Relaxed structures: Fe4Ni

The outermost plane of Fe on both faces of a (10-11) film of Fe4Ni was replaced by Mn, Cu or Ru. The film has 20 atoms in its cell. They relaxed, at the in-plane lattice that an earlier step gave it.

A (10-11) film of Fe4Ni, about 8 Å thick ({733} on the underlying cubic axes), spin-polarized, relaxed in PBEsol:
20
Lattice="10.0905 0 0 -0.2914 2.4073 0 0 0 20.9664" pbc="T T F"
Fe 7.458 2.124 6.39
Fe 3.582 0.434 6.605
Ni 9.503 1.15 7.262
Fe 5.405 1.875 7.523
Fe 1.554 0.188 7.832
Fe 7.547 0.913 8.59
Fe 3.433 1.637 8.823
Ni 9.419 2.361 9.388
Fe 5.582 0.676 9.849
Fe 1.465 1.399 10.106
Fe 7.461 2.124 10.86
Fe 3.634 0.44 11.118
Ni 9.597 1.162 11.579
Fe 5.492 1.886 12.143
Fe 1.67 0.202 12.377
Fe 7.663 0.927 13.135
Fe 3.52 1.647 13.443
Ni 9.512 2.373 13.705
Fe 5.634 0.682 14.361
Fe 1.467 1.399 14.576

A (10-11) film of Fe4Ni, about 8 Å thick ({733} on the underlying cubic axes), spin-polarized, relaxed in r2SCAN:
20
Lattice="10.0905 0 0 -0.2914 2.4073 0 0 0 20.9664" pbc="T T F"
Fe 7.493 2.128 6.165
Fe 3.564 0.431 6.452
Ni 9.494 1.149 7.165
Fe 5.403 1.875 7.38
Fe 1.544 0.187 7.79
Fe 7.545 0.913 8.45
Fe 3.423 1.636 8.762
Ni 9.426 2.362 9.343
Fe 5.584 0.676 9.806
Fe 1.452 1.397 10.171
Fe 7.473 2.126 10.796
Fe 3.633 0.44 11.161
Ni 9.59 1.161 11.624
Fe 5.502 1.887 12.205
Fe 1.671 0.202 12.516
Fe 7.673 0.929 13.176
Fe 3.522 1.648 13.587
Ni 9.521 2.374 13.801
Fe 5.652 0.684 14.515
Fe 1.432 1.395 14.802

A (10-11) film of Fe4Ni, about 8 Å thick ({733} on the underlying cubic axes), with Mn for the outermost Fe, spin-polarized, relaxed in PBEsol:
20
Lattice="10.0905 0 0 -0.2914 2.4073 0 0 0 21.1872" pbc="T T F"
Mn 7.505 2.13 6.376
Fe 3.604 0.436 6.71
Ni 9.517 1.152 7.368
Fe 5.409 1.876 7.641
Fe 1.565 0.189 7.946
Fe 7.538 0.912 8.674
Fe 3.444 1.638 8.929
Ni 9.414 2.361 9.499
Fe 5.584 0.676 9.967
Fe 1.461 1.398 10.226
Fe 7.464 2.125 10.961
Fe 3.633 0.44 11.221
Ni 9.602 1.162 11.688
Fe 5.481 1.885 12.258
Fe 1.679 0.203 12.513
Fe 7.651 0.926 13.241
Fe 3.516 1.647 13.547
Ni 9.499 2.371 13.82
Fe 5.612 0.679 14.477
Mn 1.42 1.393 14.811

A (10-11) film of Fe4Ni, about 8 Å thick ({733} on the underlying cubic axes), with Mn for the outermost Fe, spin-polarized, relaxed in r2SCAN:
20
Lattice="10.0905 0 0 -0.2914 2.4073 0 0 0 21.1872" pbc="T T F"
Mn 7.539 2.134 6.135
Fe 3.559 0.431 6.557
Ni 9.503 1.15 7.261
Fe 5.376 1.872 7.511
Fe 1.545 0.187 7.908
Fe 7.534 0.912 8.522
Fe 3.414 1.635 8.881
Ni 9.417 2.361 9.446
Fe 5.58 0.675 9.915
Fe 1.444 1.396 10.288
Fe 7.481 2.127 10.899
Fe 3.636 0.44 11.272
Ni 9.598 1.162 11.741
Fe 5.511 1.888 12.306
Fe 1.683 0.204 12.665
Fe 7.672 0.929 13.279
Fe 3.549 1.651 13.677
Ni 9.512 2.373 13.926
Fe 5.657 0.685 14.631
Mn 1.386 1.389 15.052

A (10-11) film of Fe4Ni, about 8 Å thick ({733} on the underlying cubic axes), with Cu for the outermost Fe, spin-polarized, relaxed in PBEsol:
20
Lattice="10.0905 0 0 -0.2914 2.4073 0 0 0 21.1872" pbc="T T F"
Cu 7.516 2.131 6.452
Fe 3.565 0.431 6.745
Ni 9.552 1.156 7.364
Fe 5.4 1.875 7.599
Fe 1.551 0.188 7.984
Fe 7.522 0.91 8.647
Fe 3.429 1.636 8.957
Ni 9.41 2.36 9.504
Fe 5.582 0.676 9.941
Fe 1.458 1.398 10.253
Fe 7.467 2.125 10.934
Fe 3.634 0.44 11.246
Ni 9.606 1.163 11.683
Fe 5.496 1.886 12.23
Fe 1.694 0.205 12.54
Fe 7.665 0.928 13.204
Fe 3.525 1.648 13.588
Ni 9.463 2.367 13.823
Fe 5.651 0.684 14.442
Cu 1.409 1.392 14.735

A (10-11) film of Fe4Ni, about 8 Å thick ({733} on the underlying cubic axes), with Cu for the outermost Fe, spin-polarized, relaxed in r2SCAN:
20
Lattice="10.0905 0 0 -0.2914 2.4073 0 0 0 21.1872" pbc="T T F"
Cu 7.495 2.128 6.316
Fe 3.493 0.423 6.585
Ni 9.525 1.153 7.263
Fe 5.362 1.87 7.478
Fe 1.529 0.185 7.93
Fe 7.542 0.913 8.542
Fe 3.417 1.635 8.894
Ni 9.408 2.36 9.458
Fe 5.583 0.676 9.906
Fe 1.451 1.397 10.289
Fe 7.474 2.126 10.898
Fe 3.633 0.44 11.281
Ni 9.607 1.163 11.73
Fe 5.508 1.888 12.294
Fe 1.675 0.203 12.645
Fe 7.687 0.93 13.257
Fe 3.563 1.653 13.71
Ni 9.491 2.37 13.924
Fe 5.724 0.693 14.603
Cu 1.43 1.394 14.871

A (10-11) film of Fe4Ni, about 8 Å thick ({733} on the underlying cubic axes), with Ru for the outermost Fe, spin-polarized, relaxed in PBEsol:
20
Lattice="10.0905 0 0 -0.2914 2.4073 0 0 0 21.1872" pbc="T T F"
Ru 7.411 2.118 6.439
Fe 3.565 0.432 6.736
Ni 9.541 1.155 7.362
Fe 5.377 1.872 7.599
Fe 1.56 0.189 7.957
Fe 7.557 0.915 8.683
Fe 3.424 1.636 8.954
Ni 9.426 2.362 9.503
Fe 5.579 0.675 9.942
Fe 1.467 1.399 10.237
Fe 7.458 2.124 10.95
Fe 3.638 0.44 11.245
Ni 9.59 1.161 11.684
Fe 5.501 1.887 12.234
Fe 1.659 0.201 12.505
Fe 7.656 0.927 13.23
Fe 3.548 1.651 13.588
Ni 9.475 2.368 13.826
Fe 5.651 0.684 14.452
Ru 1.514 1.405 14.748

A (10-11) film of Fe4Ni, about 8 Å thick ({733} on the underlying cubic axes), with Ru for the outermost Fe, spin-polarized, relaxed in r2SCAN:
20
Lattice="10.0905 0 0 -0.2914 2.4073 0 0 0 21.1872" pbc="T T F"
Ru 7.441 2.122 6.235
Fe 3.514 0.425 6.554
Ni 9.526 1.153 7.275
Fe 5.36 1.87 7.476
Fe 1.551 0.188 7.91
Fe 7.565 0.916 8.575
Fe 3.408 1.634 8.894
Ni 9.436 2.363 9.465
Fe 5.577 0.675 9.896
Fe 1.46 1.398 10.285
Fe 7.465 2.125 10.902
Fe 3.64 0.441 11.292
Ni 9.579 1.159 11.722
Fe 5.517 1.889 12.293
Fe 1.652 0.2 12.612
Fe 7.665 0.928 13.277
Fe 3.565 1.653 13.711
Ni 9.49 2.37 13.913
Fe 5.702 0.69 14.633
Ru 1.484 1.401 14.952
